Relaxed structures: Hf2ZrNbN4

Films of Hf2ZrNbN4 with (11-20) faces were cut to different thicknesses. Each has the bulk's composition, and bare surfaces. The in-plane lattice was held at the bulk's, and all atoms relaxed.

Hf2ZrNbN4 (R-3m), relaxed in PBEsol:
{"group": "R-3m", "cell": {"a": 3.166, "c": 31.194}, "sites": [["Hf", "6c", 0, 0, 0.2484], ["N", "6c", 0, 0, 0.1253], ["N", "6c", 0, 0, 0.3777], ["Nb", "3b", 0, 0, 0.5], ["Zr", "3a", 0, 0, 0]]}

Hf2ZrNbN4 (R-3m), relaxed in r2SCAN+D3(BJ):
{"group": "R-3m", "cell": {"a": 3.176, "c": 31.324}, "sites": [["Hf", "6c", 0, 0, 0.2483], ["N", "6c", 0, 0, 0.1246], ["N", "6c", 0, 0, 0.3782], ["Nb", "3b", 0, 0, 0.5], ["Zr", "3a", 0, 0, 0]]}

The (11-20) surface of Hf2ZrNbN4 (R-3m), 4.7 Å film, relaxed in r2SCAN:
24
Lattice="10.6387 0.0025 0 -0.9555 5.4352 0 0 0 16.1659" pbc="T T F"
Hf 2.447 1.394 6.533
Hf 7.236 4.044 6.533
N 9.145 0.638 6.552
N 6.262 2.018 6.593
Zr -0.478 2.718 6.562
N 3.421 3.419 6.593
N 0.538 4.799 6.552
Nb 5.319 0.001 6.772
Zr 0 0 8.083
N 3.76 0.754 8.083
Hf 7.744 1.323 8.083
N 1.051 2.046 8.083
Nb 4.842 2.719 8.083
N 8.632 3.392 8.083
Hf 1.939 4.114 8.083
N 5.923 4.684 8.083
Nb 5.319 0.001 9.393
N 9.145 0.638 9.614
Hf 2.447 1.394 9.632
N 6.262 2.018 9.573
Zr -0.478 2.718 9.604
N 3.421 3.419 9.573
Hf 7.236 4.044 9.632
N 0.538 4.799 9.614

The (11-20) surface of Hf2ZrNbN4 (R-3m), 4.7 Å film, relaxed in PBEsol:
24
Lattice="10.5574 0.0002 0 -0.9494 5.4004 0 0 0 16.1659" pbc="T T F"
N 9.072 0.629 6.543
N 0.536 4.771 6.543
Hf 2.426 1.381 6.559
N 6.202 1.986 6.583
Zr -0.475 2.7 6.581
N 3.406 3.415 6.583
Hf 7.182 4.019 6.559
Nb 5.279 0 6.765
Zr 0 0 8.083
N 3.769 0.735 8.083
Hf 7.686 1.314 8.083
N 1.023 2.037 8.083
Nb 4.804 2.7 8.083
N 8.585 3.363 8.083
Hf 1.921 4.087 8.083
N 5.839 4.666 8.083
Nb 5.279 0 9.401
N 9.072 0.629 9.623
Hf 2.426 1.381 9.607
N 6.202 1.986 9.583
Zr -0.475 2.7 9.585
N 3.406 3.415 9.583
Hf 7.182 4.019 9.607
N 0.536 4.771 9.623

The (11-20) surface of Hf2ZrNbN4 (R-3m), 4.7 Å film, relaxed in r2SCAN+D3(BJ):
24
Lattice="10.6001 0.0017 0 -0.9524 5.4178 0 0 0 16.1659" pbc="T T F"
N 9.112 0.637 6.549
Hf 2.438 1.39 6.531
Hf 7.21 4.03 6.531
N 0.535 4.783 6.549
N 6.239 2.01 6.589
Zr -0.476 2.709 6.557
N 3.409 3.41 6.589
Nb 5.3 0.001 6.768
Zr 0 0 8.083
N 3.748 0.75 8.083
Hf 7.716 1.319 8.083
N 1.045 2.04 8.083
Nb 4.824 2.71 8.083
N 8.602 3.38 8.083
Hf 1.931 4.101 8.083
N 5.899 4.669 8.083
Nb 5.3 0.001 9.397
N 9.112 0.637 9.617
Hf 2.438 1.39 9.635
N 6.239 2.01 9.576
Zr -0.476 2.709 9.609
N 3.409 3.41 9.576
Hf 7.21 4.03 9.635
N 0.535 4.783 9.617

The (11-20) surface of Hf2ZrNbN4 (R-3m), 6.3 Å film, relaxed in r2SCAN:
32
Lattice="10.6387 0.0025 0 -0.9555 5.4352 0 0 0 17.7489" pbc="T T F"
Zr -0.478 2.718 6.404
N 9.162 0.647 6.548
N 0.521 4.791 6.548
Hf 2.379 1.459 6.551
N 6.259 2.031 6.645
N 3.425 3.407 6.645
Hf 7.304 3.979 6.551
Nb 5.319 0.001 6.893
Zr 0 0 8.044
N 3.705 0.775 8.014
Hf 7.746 1.292 7.995
N 0.999 2.081 8.036
N 8.684 3.356 8.036
Hf 1.937 4.146 7.995
N 5.978 4.663 8.014
Nb 4.842 2.719 8.064
Nb 5.319 0.001 9.685
N 9.162 0.639 9.712
N 6.456 1.945 9.735
Zr -0.478 2.718 9.704
N 3.228 3.492 9.735
N 0.521 4.799 9.712
Hf 2.415 1.428 9.754
Hf 7.268 4.01 9.754
Nb 4.842 2.719 10.856
N 3.902 0.689 11.104
N 5.781 4.748 11.104
Hf 7.782 1.261 11.198
N 0.999 2.073 11.201
N 8.684 3.365 11.201
Hf 1.902 4.176 11.198
Zr 0 0 11.345

The (11-20) surface of Hf2ZrNbN4 (R-3m), 6.3 Å film, relaxed in PBEsol:
32
Lattice="10.5574 0.0002 0 -0.9494 5.4004 0 0 0 17.7489" pbc="T T F"
N 9.078 0.639 6.543
Zr -0.475 2.7 6.527
N 0.53 4.762 6.543
Hf 2.404 1.406 6.584
N 6.193 2.003 6.626
N 3.415 3.397 6.626
Hf 7.204 3.995 6.584
Nb 5.279 0 6.857
Zr 0 0 8.047
N 3.733 0.75 8.033
Hf 7.682 1.305 8.011
N 1.005 2.054 8.02
N 8.603 3.346 8.02
Hf 1.926 4.096 8.011
N 5.875 4.65 8.033
Nb 4.804 2.7 8.062
Nb 5.279 0 9.687
N 9.077 0.646 9.729
Hf 2.4 1.396 9.738
N 6.35 1.95 9.716
Zr -0.475 2.7 9.702
N 3.258 3.451 9.716
Hf 7.208 4.005 9.738
N 0.531 4.755 9.729
Nb 4.804 2.7 10.892
N 3.89 0.697 11.123
N 5.718 4.704 11.123
Zr 0 0 11.222
Hf 7.679 1.295 11.165
N 1.005 2.061 11.206
N 8.603 3.339 11.206
Hf 1.929 4.106 11.165

The (11-20) surface of Hf2ZrNbN4 (R-3m), 6.3 Å film, relaxed in r2SCAN+D3(BJ):
32
Lattice="10.6001 0.0017 0 -0.9524 5.4178 0 0 0 17.7489" pbc="T T F"
Zr -0.476 2.709 6.399
N 9.129 0.646 6.546
Hf 2.377 1.452 6.545
Hf 7.271 3.968 6.545
N 0.519 4.774 6.546
N 6.232 2.023 6.639
N 3.416 3.397 6.639
Nb 5.3 0.001 6.881
Zr 0 0 8.044
N 3.696 0.77 8.02
Hf 7.717 1.292 7.998
N 0.994 2.072 8.037
N 8.654 3.347 8.037
Hf 1.931 4.127 7.998
N 5.952 4.65 8.02
Nb 4.824 2.71 8.082
Nb 5.3 0.001 9.667
N 9.13 0.638 9.712
N 6.428 1.941 9.729
Zr -0.476 2.709 9.705
N 3.219 3.479 9.729
N 0.518 4.781 9.712
Hf 2.407 1.418 9.751
Hf 7.24 4.001 9.751
Nb 4.824 2.71 10.867
N 3.892 0.688 11.11
N 5.755 4.732 11.11
Hf 7.747 1.259 11.204
N 0.995 2.065 11.203
N 8.652 3.355 11.203
Hf 1.901 4.161 11.204
Zr 0 0 11.35

The (11-20) surface of Hf2ZrNbN4 (R-3m), 7.9 Å film, relaxed in r2SCAN:
40
Lattice="10.6387 0.0025 0 -0.9555 5.4352 0 0 0 19.3318" pbc="T T F"
N 9.125 0.628 6.544
Hf 2.393 1.412 6.525
Zr -0.478 2.718 6.47
Hf 7.291 4.026 6.525
N 0.558 4.81 6.544
N 6.275 2.04 6.608
N 3.409 3.398 6.608
Nb 5.319 0.001 6.851
Zr 0 0 7.945
Nb 4.842 2.719 7.907
Hf 7.735 1.313 7.975
N 1.041 2.064 8.039
N 8.643 3.374 8.039
Hf 1.948 4.125 7.975
N 3.78 0.744 8.056
N 5.903 4.694 8.056
Nb 5.319 0.001 9.666
N 9.142 0.642 9.666
Hf 2.437 1.414 9.666
N 6.293 2.046 9.666
Zr -0.478 2.718 9.666
N 3.39 3.392 9.666
Hf 7.246 4.024 9.666
N 0.542 4.796 9.666
N 3.78 0.744 11.276
N 1.041 2.064 11.293
N 8.643 3.374 11.293
N 5.903 4.694 11.276
Zr 0 0 11.387
Hf 7.735 1.313 11.357
Nb 4.842 2.719 11.425
Hf 1.948 4.125 11.357
Nb 5.319 0.001 12.481
N 6.275 2.04 12.723
N 3.409 3.398 12.723
N 9.125 0.628 12.788
Hf 2.393 1.412 12.807
Hf 7.291 4.026 12.807
N 0.558 4.81 12.788
Zr -0.478 2.718 12.862

The (11-20) surface of Hf2ZrNbN4 (R-3m), 7.9 Å film, relaxed in PBEsol:
40
Lattice="10.5574 0.0002 0 -0.9494 5.4004 0 0 0 19.3318" pbc="T T F"
N 9.057 0.627 6.54
N 0.551 4.773 6.54
Hf 2.422 1.371 6.567
N 6.217 2.011 6.594
Zr -0.475 2.7 6.565
N 3.391 3.39 6.594
Hf 7.186 4.029 6.567
Nb 5.279 0 6.827
Nb 4.804 2.7 7.928
Zr 0 0 7.968
Hf 7.674 1.317 7.99
N 1.033 2.041 8.032
N 8.575 3.359 8.032
Hf 1.934 4.083 7.99
N 3.786 0.727 8.083
N 5.822 4.673 8.083
Nb 5.279 0 9.666
N 9.066 0.643 9.666
Hf 2.417 1.397 9.666
N 6.217 2.024 9.666
Zr -0.475 2.7 9.666
N 3.391 3.377 9.666
Hf 7.191 4.004 9.666
N 0.542 4.758 9.666
N 3.786 0.727 11.249
N 5.822 4.673 11.249
Hf 7.674 1.317 11.342
N 1.033 2.041 11.299
N 8.575 3.359 11.299
Hf 1.934 4.083 11.342
Zr 0 0 11.364
Nb 4.804 2.7 11.404
Nb 5.279 0 12.504
N 6.217 2.011 12.738
N 3.391 3.39 12.738
N 9.057 0.627 12.792
Hf 2.422 1.371 12.765
Zr -0.475 2.7 12.766
Hf 7.186 4.029 12.765
N 0.551 4.773 12.792

The (11-20) surface of Hf2ZrNbN4 (R-3m), 7.9 Å film, relaxed in r2SCAN+D3(BJ):
40
Lattice="10.6001 0.0017 0 -0.9524 5.4178 0 0 0 19.3318" pbc="T T F"
N 9.094 0.63 6.545
Hf 2.385 1.41 6.524
Zr -0.476 2.709 6.459
Hf 7.263 4.009 6.524
N 0.553 4.789 6.545
N 6.252 2.033 6.604
N 3.396 3.387 6.604
Nb 5.3 0.001 6.849
Zr 0 0 7.95
Nb 4.824 2.71 7.914
Hf 7.707 1.308 7.978
N 1.034 2.057 8.041
N 8.613 3.363 8.041
Hf 1.941 4.111 7.978
N 3.768 0.741 8.06
N 5.88 4.679 8.06
Nb 5.3 0.001 9.666
N 9.11 0.64 9.666
Hf 2.429 1.407 9.666
N 6.269 2.037 9.666
Zr -0.476 2.709 9.666
N 3.379 3.383 9.666
Hf 7.219 4.012 9.666
N 0.538 4.78 9.666
N 3.768 0.741 11.272
N 1.034 2.057 11.291
N 8.613 3.363 11.291
N 5.88 4.679 11.272
Zr 0 0 11.382
Hf 7.707 1.308 11.354
Nb 4.824 2.71 11.418
Hf 1.941 4.111 11.354
Nb 5.3 0.001 12.483
N 6.252 2.033 12.727
N 3.396 3.387 12.727
N 9.094 0.63 12.787
Hf 2.385 1.41 12.808
Hf 7.263 4.009 12.808
N 0.553 4.789 12.787
Zr -0.476 2.709 12.872
